Trigonal WVSe2Te2 from first principles

This crystal was modelled from WVS2Te2 (P3m1; itself made from WS2 by substitution) by replacing S by Se.

How was it computed?
The geometry is from PBE+D3(BJ) (GPAW, 500 eV cutoff) under symmetry constraints. Single-point runs followed with r2SCAN (VASP). Values from LDA (VASP) follow a separate relaxation.

Computing times, on virtual CPUs of a shared server
Method | k-points | One run
PBE+D3(BJ) (GPAW) | 12×12×3 | 84 s on 8 CPUs
LDA (VASP) | 12×12×3 | not given
r2SCAN (VASP) | 12×12×3 | not given
One run is the wall time to compute the 6-atom cell from scratch, at fixed geometry with those k-points, plus any analysis of its bands, orbitals and charges, which differs between methods.

The density of states is a broadened average over interpolated bands, and can be 20% or more from the value at the Fermi level itself. The spins were started parallel, and another order may lie lower.

Where are the atoms?
The crystal is trigonal (P3m1). Its primitive cell in POSCAR format:
WVSe2Te2
1.0
1.6978 -2.9406 0
-3.3956 0 0
0 0 -12.9762
Se V Te W
2 1 2 1
Direct
0.3333 0.6667 0.3765
0.6667 0.3333 0.8797
0.6667 0.3333 0.2606
0.3333 0.6667 0.1188
0.6667 0.3333 0.6098
0.3333 0.6667 0.7546

What does the calculation predict?
Property | PBE+D3(BJ) | r2SCAN | LDA
Formation energy (eV/atom) | −0.397 | n/a | −0.415
Spin moment per atom (μB) | 0.14 | 0.16 | 0.11
Volume per atom (Å³) | 21.59 | n/a | 21.34
Density of states within 0.4 eV of E_F (states/eV per atom) | 0.34 | 0.22 | 0.41

It has no band gap in PBE+D3(BJ), and the states at the Fermi level are mainly V d.